Relaxed structures: Mo2SSe2Te

One point defect at a time was put into Mo2SSe2Te: S vacancy; Te vacancy. The perfect cell has 24 atoms. Its lattice was held, and the atoms relaxed.

Mo2SSe2Te (P21/m), relaxed in PBE+D3(BJ) (VASP):
{"group": "P2_1/m", "cell": {"a": 5.694, "b": 3.304, "c": 13.219, "beta": 93.14}, "sites": [["Mo", "2e", 0.227, 0.75, 0.7577], ["Mo", "2e", 0.286, 0.75, 0.2409], ["S", "2e", 0.3738, 0.25, 0.6447], ["Se", "2e", 0.095, 0.25, 0.1178], ["Se", "2e", 0.4009, 0.25, 0.8873], ["Te", "2e", 0.1328, 0.25, 0.3862]]}

A neutral S vacancy in Mo2SSe2Te (P21/m), 24-atom cell, relaxed in PBE+D3(BJ) (VASP):
23
Lattice="-5.6924 3.3038 0.1536 5.6924 3.3038 -0.1536 0.3688 -3.3038 -13.214" pbc="T T T"
Se 3.794 0.826 -11.796
Se 0.891 -0.864 -11.637
Se -1.918 0.826 -11.64
Se 0.891 2.516 -11.637
Mo 1.927 0.826 -10.06
Mo -1.011 -0.804 -9.972
Mo -1.011 2.456 -9.972
Mo -3.69 0.826 -9.893
S 3.819 0.826 -8.618
Te 1.009 -0.821 -8.116
Te 1.009 2.473 -8.116
Te -0.653 0.826 -5.112
Te -0.633 4.13 -5.098
S 2.232 2.476 -4.764
S -3.461 2.48 -4.611
Mo 1.349 0.826 -3.256
Mo 4.127 2.477 -3.309
Mo -1.565 2.479 -3.156
Mo 1.357 4.13 -3.25
Se -0.526 0.826 -1.559
Se 2.298 2.475 -1.566
Se -0.522 4.13 -1.554
Se -3.394 2.481 -1.412

A neutral Te vacancy in Mo2SSe2Te (P21/m), 24-atom cell, relaxed in PBE+D3(BJ) (VASP):
23
Lattice="-5.6924 3.3038 0.1536 5.6924 3.3038 -0.1536 0.3688 -3.3038 -13.214" pbc="T T T"
Se 3.68 0.855 -11.754
Se 0.827 -0.826 -11.658
Se -2.012 0.797 -11.601
Se 0.873 2.478 -11.605
Mo 1.848 0.761 -10.023
Mo -0.999 -0.826 -9.941
Mo -3.844 0.891 -9.869
Mo -1.044 2.478 -9.933
S 3.773 0.818 -8.577
S -1.92 0.834 -8.423
Te 0.946 2.478 -8.092
Te -0.571 0.818 -5.127
Te -0.571 4.137 -5.127
S 2.291 2.478 -4.788
S -3.412 2.478 -4.654
Mo 1.414 0.826 -3.275
Mo 4.185 2.478 -3.331
Mo 1.414 4.129 -3.275
Mo -1.511 2.478 -3.194
Se -0.471 0.83 -1.583
Se 2.356 2.478 -1.586
Se -0.471 4.126 -1.583
Se -3.335 2.478 -1.442
